Computed properties of Cs2Ba2Cl3Br3 (Pmm2)

This crystal was modelled from Cs2Pb2Cl3Br3 (Pmm2; itself made from CsPbBr3 by substitution) by replacing Pb by Ba.

How was it computed?
Structure relaxed by r2SCAN in our DFT code. Also run on that structure: the hybrid HSE06@PBE (GPAW). Relaxed separately: PBEsol (our DFT code).

Computing times, on virtual CPUs of a shared Intel Xeon (Granite Rapids) server
Method | k-points | One run
r2SCAN (our DFT code) | 5×3×3 | 1.9 min on 1 CPU
r2SCAN (VASP) | 5×3×3 | not given
PBEsol (our DFT code) | 5×3×3 | 68 s on 1 CPU
MS2 (VASP) | 5×3×3 | not given
HSE06@PBE (GPAW) | 3×2×2 | not given
One run is the wall time to compute the 10-atom cell from scratch, at fixed geometry with those k-points, plus any analysis of its bands, orbitals and charges, which differs between methods.

A machine-learned potential finds that this structure, once disturbed, distorts and gains at least 38 meV per atom. The formation energy's elemental references include the Br2 molecule.

Where are the atoms?
Orthorhombic, Pmm2 (No. 25), with a = 6.065 Å, b = 8.720 Å, c = 8.678 Å
Cl 2h (1/2, 0.215, 0.793), 1a (0, 0, 0.530)
Br 2h (1/2, 0.278, 0.284), 1b (0, 1/2, 0.903)
Cs 1a (0, 0, 0.932), 1b (0, 1/2, 0.474)
Ba 1d (1/2, 1/2, 0.989), 1c (1/2, 0, 0.519)

What is known of its stability?
At 0 K, the machine-learned potential PET-MAD-S 1.6+D3(BJ) finds it unstable, with imaginary vibration at the zone centre (down to 38i cm⁻¹).

What does the calculation predict?
Property | Method and value
Band gap (eV) | r2SCAN gives 4.85, HSE06@PBE gives 5.32, PBEsol gives 4.20
Formation energy (eV/atom) | r2SCAN gives −2.485, PBEsol gives −2.228
Volume per atom (Å³) | r2SCAN gives 45.90, PBEsol gives 43.93
Harmonic-mean electron mass (m_e) | r2SCAN gives 0.449, PBEsol gives 0.433

In r2SCAN the gap is direct; the valence edge is mainly Br p; the conduction edge is mainly Br s, Cs s and Cl s.